Sc8Cu3AgAl4 (Pm-3m)

Sc8Cu3AgAl4 was built from Sc2CuAl (Fm-3m) by replacing 25% of the Cu by Ag in an ordered pattern.

Method
The geometry is from LDA (VASP, 500 eV cutoff) under symmetry constraints. Values from the machine-learned potential SevenNet-l3i5 follow a separate relaxation.

Computing times, on virtual CPUs of a shared server
Method | k-points | One run
LDA (VASP) | 5×5×5 | 2.7 min on 4 CPUs
SevenNet-l3i5 | n/a | 1.8 s on 1 CPU
One run is the wall time to compute the 16-atom cell from scratch, at fixed geometry with those k-points, plus any analysis of its bands, orbitals and charges, which differs between methods.

A machine-learned potential finds that this structure, once disturbed, distorts and gains at least 6 meV per atom. The density of states is a broadened average over interpolated bands, and can be 20% or more from the value at the Fermi level itself.

Structure
The crystal is cubic (Pm-3m). Its primitive cell in POSCAR format:
Sc8Cu3AgAl4
1.0
0 0 6.5772
0 -6.5772 0
6.5772 0 0
Al Sc Ag Cu
4 8 1 3
Direct
0.5 0.5 0.5
0.5 0 0
0 0.5 0
0 0 0.5
0.2547 0.7453 0.2547
0.2547 0.2547 0.7453
0.7453 0.7453 0.7453
0.7453 0.2547 0.2547
0.7453 0.2547 0.7453
0.7453 0.7453 0.2547
0.2547 0.2547 0.2547
0.2547 0.7453 0.7453
0 0 0
0 0.5 0.5
0.5 0 0.5
0.5 0.5 0

Stability
At 0 K, SevenNet-l3i5 finds no imaginary vibration at the zone centre.

Properties
Method | Formation energy (eV/atom) | Volume per atom (Å³) | Bulk modulus (GPa) | Density of states within 0.4 eV of E_F (states/eV per atom)
LDA | −0.347 | 17.78 | n/a | 0.83
SevenNet-l3i5 | −0.365 | 19.14 | 80 | n/a

It has no band gap in LDA, and the states at the Fermi level are mainly Sc d.